Relaxed structures: TiPo

In TiPo, one Po atom in 18 was replaced by Sn or Sb. All runs used one cell of 36 atoms, in which the atoms and the lattice relaxed.

Sn substituting for Po in TiPo (P63/mmc), 1 in 18, relaxed in r2SCAN (doubtful: the cells may differ in a second way, such as a distortion that only some of them made, so their differences needn't come from the stated change):
{"group": "R3m", "cell": {"a": 11.768, "c": 21.818}, "sites": [["Po", "3a", 0, 0, 0.2755], ["Po", "3a", 0, 0, 0.6671], ["Po", "9b", 0.2135, 0.4269, 0.46], ["Po", "9b", 0.2149, 0.1074, 0.4663], ["Po", "9b", 0.2206, 0.4413, 0.8224], ["Po", "18c", 0.0007, 0.3196, 0.9722], ["Sn", "3a", 0, 0, 0.9746], ["Ti", "9b", 0.0624, 0.5312, 0.8939], ["Ti", "9b", 0.0693, 0.5346, 0.3935], ["Ti", "9b", 0.0838, 0.1677, 0.8778], ["Ti", "9b", 0.0854, 0.1709, 0.373], ["Ti", "9b", 0.0857, 0.1714, 0.565], ["Ti", "9b", 0.0925, 0.185, 0.0645]]}

Sn substituting for Po in TiPo (P63/mmc), 1 in 18, relaxed in PBEsol (doubtful: it relaxed to a cell whose proportions differ from the given one's by over 8%):
{"group": "R3m", "cell": {"a": 11.153, "c": 22.507}, "sites": [["Po", "3a", 0, 0, 0.3035], ["Po", "3a", 0, 0, 0.6414], ["Po", "9b", 0.2215, 0.4431, 0.4718], ["Po", "9b", 0.2219, 0.4438, 0.1363], ["Po", "9b", 0.2221, 0.4443, 0.8086], ["Po", "18c", 0.0048, 0.3366, 0.6389], ["Sn", "3a", 0, 0, 0.9716], ["Ti", "9b", 0.1009, 0.5505, 0.89], ["Ti", "9b", 0.1055, 0.211, 0.0554], ["Ti", "9b", 0.1067, 0.5533, 0.3896], ["Ti", "9b", 0.1072, 0.2144, 0.8893], ["Ti", "9b", 0.108, 0.216, 0.5551], ["Ti", "9b", 0.1093, 0.5547, 0.0538]]}

Sb substituting for Po in TiPo (P63/mmc), 1 in 18, relaxed in r2SCAN (doubtful: the cells may differ in a second way, such as a distortion that only some of them made, so their differences needn't come from the stated change):
{"group": "R3m", "cell": {"a": 11.78, "c": 21.796}, "sites": [["Po", "3a", 0, 0, 0.2747], ["Po", "3a", 0, 0, 0.6674], ["Po", "9b", 0.2137, 0.4274, 0.461], ["Po", "9b", 0.2151, 0.1076, 0.4661], ["Po", "9b", 0.2203, 0.4406, 0.8221], ["Po", "18c", 0.0006, 0.3203, 0.9722], ["Sb", "3a", 0, 0, 0.9749], ["Ti", "9b", 0.0631, 0.5316, 0.8935], ["Ti", "9b", 0.07, 0.535, 0.3932], ["Ti", "9b", 0.0837, 0.1674, 0.8793], ["Ti", "9b", 0.085, 0.1701, 0.3726], ["Ti", "9b", 0.0851, 0.1702, 0.5647], ["Ti", "9b", 0.0919, 0.1839, 0.0641]]}

Sb substituting for Po in TiPo (P63/mmc), 1 in 18, relaxed in PBEsol (doubtful: it relaxed to a cell whose proportions differ from the given one's by over 8%):
{"group": "R3m", "cell": {"a": 11.157, "c": 22.483}, "sites": [["Po", "3a", 0, 0, 0.3033], ["Po", "3a", 0, 0, 0.6413], ["Po", "9b", 0.2216, 0.4432, 0.4715], ["Po", "9b", 0.2218, 0.4437, 0.8087], ["Po", "9b", 0.2219, 0.4437, 0.1366], ["Po", "18c", 0.0038, 0.336, 0.6389], ["Sb", "3a", 0, 0, 0.972], ["Ti", "9b", 0.1015, 0.5507, 0.8898], ["Ti", "9b", 0.1048, 0.2096, 0.0551], ["Ti", "9b", 0.1058, 0.2116, 0.8899], ["Ti", "9b", 0.1061, 0.553, 0.3894], ["Ti", "9b", 0.1084, 0.2169, 0.5553], ["Ti", "9b", 0.1107, 0.5554, 0.0539]]}
